Relaxed structures: VMo2

The outermost plane of V on both faces of a (010) film of VMo2 was replaced by Cr or Nb. The film has 15 atoms in its cell. They relaxed, at the in-plane lattice that an earlier step gave it.

A (010) film of VMo2, about 11 Å thick ({110} on the underlying cubic axes), relaxed in PBEsol:
15
Lattice="7.4654 -0.0021 0 -0.0173 2.6856 0 0 0 21.6829" pbc="T T F"
Mo 6.823 0.456 6.532
Mo 1.919 1.32 6.565
V 4.33 2.219 6.621
Mo 0.627 2.239 8.648
V 3.113 0.456 8.672
Mo 5.543 1.349 8.665
Mo 6.815 0.463 10.841
Mo 1.9 1.34 10.841
V 4.316 2.239 10.841
V 3.113 0.456 13.011
Mo 5.543 1.349 13.018
Mo 0.627 2.239 13.035
Mo 1.919 1.32 15.118
V 4.33 2.219 15.062
Mo 6.823 0.456 15.151

A (010) film of VMo2, about 11 Å thick ({110} on the underlying cubic axes), relaxed in r2SCAN:
15
Lattice="7.4654 -0.0021 0 -0.0173 2.6856 0 0 0 21.6829" pbc="T T F"
Mo 6.822 0.457 6.468
Mo 1.92 1.318 6.505
V 4.336 2.216 6.557
V 3.109 0.459 8.645
Mo 5.543 1.346 8.637
Mo 0.627 2.239 8.622
Mo 6.812 0.464 10.841
Mo 1.898 1.344 10.841
V 4.317 2.238 10.841
V 3.109 0.459 13.038
Mo 5.543 1.346 13.046
Mo 0.627 2.239 13.061
V 4.336 2.216 15.125
Mo 6.822 0.457 15.214
Mo 1.92 1.318 15.178

A (010) film of VMo2, about 11 Å thick ({110} on the underlying cubic axes), with Cr for the outermost V, relaxed in PBEsol:
15
Lattice="7.4654 -0.0021 0 -0.0173 2.6856 0 0 0 21.6206" pbc="T T F"
Mo 6.774 0.461 6.52
Mo 1.946 1.329 6.547
Cr 4.307 2.245 6.712
V 3.127 0.435 8.636
Mo 5.545 1.353 8.642
Mo 0.633 2.234 8.602
Mo 6.834 0.45 10.81
Mo 1.909 1.327 10.81
V 4.331 2.227 10.81
V 3.127 0.435 12.984
Mo 5.545 1.353 12.979
Mo 0.633 2.234 13.018
Cr 4.307 2.245 14.908
Mo 6.774 0.461 15.1
Mo 1.946 1.329 15.074

A (010) film of VMo2, about 11 Å thick ({110} on the underlying cubic axes), with Cr for the outermost V, relaxed in r2SCAN:
15
Lattice="7.4654 -0.0021 0 -0.0173 2.6856 0 0 0 21.6206" pbc="T T F"
Mo 6.769 0.462 6.46
Mo 1.945 1.333 6.488
Cr 4.31 2.243 6.661
V 3.126 0.435 8.609
Mo 5.547 1.352 8.616
Mo 0.635 2.233 8.575
Mo 6.835 0.45 10.81
Mo 1.909 1.328 10.81
V 4.333 2.226 10.81
V 3.126 0.435 13.011
Mo 5.547 1.352 13.005
Mo 0.635 2.233 13.046
Cr 4.31 2.243 14.96
Mo 1.945 1.333 15.132
Mo 6.769 0.462 15.161

A (010) film of VMo2, about 11 Å thick ({110} on the underlying cubic axes), with Nb for the outermost V, relaxed in PBEsol:
15
Lattice="7.4654 -0.0021 0 -0.0173 2.6856 0 0 0 21.6206" pbc="T T F"
Nb 4.337 2.229 6.373
Mo 6.875 0.434 6.469
Mo 1.853 1.345 6.51
V 3.11 0.467 8.644
Mo 5.549 1.337 8.631
Mo 0.627 2.235 8.634
Mo 6.812 0.448 10.81
Mo 1.909 1.34 10.81
V 4.321 2.237 10.81
V 3.11 0.467 12.977
Mo 5.549 1.337 12.989
Mo 0.627 2.235 12.987
Mo 1.853 1.345 15.111
Mo 6.875 0.434 15.151
Nb 4.337 2.229 15.248

A (010) film of VMo2, about 11 Å thick ({110} on the underlying cubic axes), with Nb for the outermost V, relaxed in r2SCAN:
15
Lattice="7.4654 -0.0021 0 -0.0173 2.6856 0 0 0 21.6206" pbc="T T F"
Nb 4.34 2.225 6.307
Mo 6.878 0.436 6.41
Mo 1.85 1.345 6.454
V 3.107 0.469 8.616
Mo 5.549 1.335 8.602
Mo 0.627 2.235 8.607
Mo 6.808 0.448 10.81
Mo 1.908 1.343 10.81
V 4.322 2.236 10.81
V 3.107 0.469 13.005
Mo 5.549 1.335 13.019
Mo 0.627 2.235 13.013
Mo 6.878 0.436 15.21
Mo 1.85 1.345 15.167
Nb 4.34 2.225 15.314
